Monoclinic HfTiV2Si8 from first principles

This crystal was modelled from TiVSi4 (Amm2; itself made from TiSi2 by substitution) by replacing 50% of the Ti by Hf in an ordered pattern.

How was it computed?
PBE: plane-wave DFT, gave the structure
PET-OMat-S: machine-learned potential, relaxed for itself
r2SCAN+D3(BJ): meta-GGA DFT, relaxed for itself

Computing times, on virtual CPUs of a shared Intel Xeon (Granite Rapids) server
Method | k-points | One run
PBE | 7×7×5 | 4.3 min on 1 CPU
r2SCAN+D3(BJ) | 7×7×5 | 3.1 min on 2 CPUs
PET-OMat-S | n/a | under 1 s on 1 CPU
One run is the wall time to compute the 12-atom cell from scratch, at fixed geometry with those k-points, plus any analysis of its bands, orbitals and charges, which differs between methods.

The density of states is a broadened average over interpolated bands, and can be 20% or more from the value at the Fermi level itself.

What does the calculation predict?
Method | Formation energy (eV/atom) | Volume per atom (Å³) | Bulk modulus (GPa) | Density of states within 0.4 eV of E_F (states/eV per atom)
PBE | −0.397 | 14.24 | n/a | 0.51
PET-OMat-S | −0.407 | 14.27 | 142 | n/a
r2SCAN+D3(BJ) | −0.433 | 13.71 | n/a | 0.43

It has no band gap in PBE.

What is known of its stability?
At 0 K, PET-OMat-S finds no imaginary vibration in a supercell of 48 atoms. Its PBE energy of mixing from TiVSi4 and HfVSi4 in the Amm2 structure is +10 meV/atom.

Where are the atoms?
The crystal is monoclinic (Cm). Its primitive cell in fractional coordinates:
a, b, c = 5.05, 5.05, 6.933 Å; α, β, γ = 100.24°, 100.24°, 91.52°
Si 0.4736 0.9738 0.8975
Si 0.9738 0.4736 0.8975
Si 0.7682 0.7682 0.1361
Si 0.2991 0.2991 0.1337
Si 0.1249 0.6201 0.4879
Si 0.6201 0.1249 0.4879
Si 0.1249 0.1249 0.4902
Si 0.6177 0.6177 0.4747
Hf 0.9466 0.9466 0.7921
Ti 0.4481 0.4481 0.7905
V 0.2833 0.8196 0.2059
V 0.8196 0.2833 0.2059